Crystal record: SrPtZn (Ima2)

The starting structure is that of SrAg2 (Imma), with Ag replaced by equal parts of Pt and Zn in one ordered arrangement.

Method
PBE: plane-wave DFT (GPAW), gave the structure
SevenNet-l3i5: machine-learned potential, relaxed for itself

Computing times, on virtual CPUs of a shared server
Method | k-points | One run
PBE (GPAW) | 10×10×10 | 1.8 min on 8 CPUs
SevenNet-l3i5 | n/a | under 1 s on 1 CPU
One run is the wall time to compute the 6-atom cell from scratch, at fixed geometry with those k-points, plus any analysis of its bands, orbitals and charges, which differs between methods.

The density of states is a broadened average over interpolated bands, and can be 20% or more from the value at the Fermi level itself.

Structure
{"space_group": "Ima2 (No. 46)", "abc_angstrom": [4.704, 7.885, 7.346], "angles": [90, 90, 90], "sites": [["Zn", "4b", 0.25, 0.5944, 0.1801], ["Sr", "4b", 0.25, 0.1956, 0.0078], ["Pt", "4b", 0.75, 0.104, 0.3121]]}

Properties
Property | PBE | SevenNet-l3i5
Formation energy (eV/atom) | −0.555 | −0.592
Volume per atom (Å³) | 22.70 | 22.63
Bulk modulus (GPa) | n/a | 62
Density of states at E_F (states/eV per atom) | 0.43 | n/a

It has no band gap in PBE.

Stability
At 0 K, SevenNet-l3i5 finds no imaginary vibration in a supercell of 48 atoms.